Computed properties of Nb2ZrCN2 (I4mm)

Nb2ZrCN2 was built from Ti2ZrCN2 (I4mm; itself made from TiN by substitution) by replacing Ti by Nb.

PBEsol: plane-wave DFT (VASP), gave the structure
SevenNet-l3i5: machine-learned potential, relaxed for itself

Computing times, on virtual CPUs of a shared AMD EPYC server
Method | k-points | One run
PBEsol (VASP) | 12×12×12 | 3.3 min on 1 CPU
LAK (VASP) | 12×12×12 | 8.8 min on 1 CPU
SevenNet-l3i5 | n/a | under 1 s on 1 CPU
One run is the wall time to compute the 6-atom cell from scratch, at fixed geometry with those k-points, plus any analysis of its bands, orbitals and charges, which differs between methods.

The formation energy's elemental references include diamond-cubic C. The density of states is a broadened average over interpolated bands, and can be 20% or more from the value at the Fermi level itself.

Tetragonal, I4mm (No. 107), with a = 3.150 Å, c = 13.497 Å
C 2a (0, 0, 0.8333)
N 2a (0, 0, 0.1657), 2a (0, 0, 0.5017)
Nb 2a (0, 0, 0.3276), 2a (0, 0, 0.6746)
Zr 2a (0, 0, 0.9970)

At 0 K, SevenNet-l3i5 finds no imaginary vibration in a supercell of 24 atoms.

Property | PBEsol | SevenNet-l3i5
Formation energy (eV/atom) | −1.265 | −1.081
Volume per atom (Å³) | 11.16 | 11.65
Bulk modulus (GPa) | n/a | 269
Density of states at E_F (states/eV per atom) | 0.35 | n/a

It has no band gap in PBEsol, and the states at the Fermi level are mainly Nb d.